Relaxed structures: Hf3VC2N2

In Hf3VC2N2, every Hf atom was replaced by Ti, Zr or Nb. Each began in the structure of Hf3VC2N2, and the atoms and the lattice relaxed within its symmetry.

Hf3VC2N2 (R3m), relaxed in PBEsol (Quantum ESPRESSO):
{"group": "R3m", "cell": {"a": 3.173, "c": 30.408}, "sites": [["C", "3a", 0, 0, 0.1316], ["C", "3a", 0, 0, 0.3753], ["Hf", "3a", 0, 0, 0.0005], ["Hf", "3a", 0, 0, 0.2444], ["Hf", "3a", 0, 0, 0.7544], ["N", "3a", 0, 0, 0.6216], ["N", "3a", 0, 0, 0.8724], ["V", "3a", 0, 0, 0.4998]]}

Ti3VC2N2 (R3m), relaxed in r2SCAN (VASP):
{"group": "R3m", "cell": {"a": 3.005, "c": 29.381}, "sites": [["C", "3a", 0, 0, 0.6254], ["C", "3a", 0, 0, 0.872], ["N", "3a", 0, 0, 0.1251], ["N", "3a", 0, 0, 0.3767], ["Ti", "3a", 0, 0, 0.2485], ["Ti", "3a", 0, 0, 0.7522], ["Ti", "3a", 0, 0, 0.9998], ["V", "3a", 0, 0, 0.5002]]}

Zr3VC2N2 (R3m), relaxed in PBEsol (Quantum ESPRESSO):
{"group": "R3m", "cell": {"a": 3.199, "c": 30.71}, "sites": [["C", "3a", 0, 0, 0.6244], ["C", "3a", 0, 0, 0.8675], ["N", "3a", 0, 0, 0.1288], ["N", "3a", 0, 0, 0.3786], ["V", "3a", 0, 0, 0.4997], ["Zr", "3a", 0, 0, 0.2453], ["Zr", "3a", 0, 0, 0.7558], ["Zr", "3a", 0, 0, 0.9999]]}

Nb3VC2N2 (R3m), unstable to distortion according to a learned potential, relaxed in PBEsol (Quantum ESPRESSO):
{"group": "R3m", "cell": {"a": 3.073, "c": 30.033}, "sites": [["C", "3a", 0, 0, 0.1298], ["C", "3a", 0, 0, 0.3758], ["N", "3a", 0, 0, 0.6227], ["N", "3a", 0, 0, 0.8723], ["Nb", "3a", 0, 0, 0.2473], ["Nb", "3a", 0, 0, 0.7527], ["Nb", "3a", 0, 0, 0.9998], ["V", "3a", 0, 0, 0.4995]]}

Nb3VC2N2 (R3m), held on the lattice of Hf3VC2N2, relaxed in r2SCAN (VASP):
{"group": "R3m", "cell": {"a": 3.192, "c": 30.571}, "sites": [["C", "3a", 0, 0, 0.1294], ["C", "3a", 0, 0, 0.3748], ["N", "3a", 0, 0, 0.6232], ["N", "3a", 0, 0, 0.876], ["Nb", "3a", 0, 0, 0.2499], ["Nb", "3a", 0, 0, 0.7532], ["Nb", "3a", 0, 0, 0.9981], ["V", "3a", 0, 0, 0.4954]]}

Nb3VC2N2 (R3m), held on the lattice of Hf3VC2N2, relaxed in PBEsol (Quantum ESPRESSO):
{"group": "R3m", "cell": {"a": 3.173, "c": 30.408}, "sites": [["C", "3a", 0, 0, 0.625], ["C", "3a", 0, 0, 0.8705], ["N", "3a", 0, 0, 0.1248], ["N", "3a", 0, 0, 0.3768], ["Nb", "3a", 0, 0, 0.0019], ["Nb", "3a", 0, 0, 0.2468], ["Nb", "3a", 0, 0, 0.7504], ["V", "3a", 0, 0, 0.5039]]}
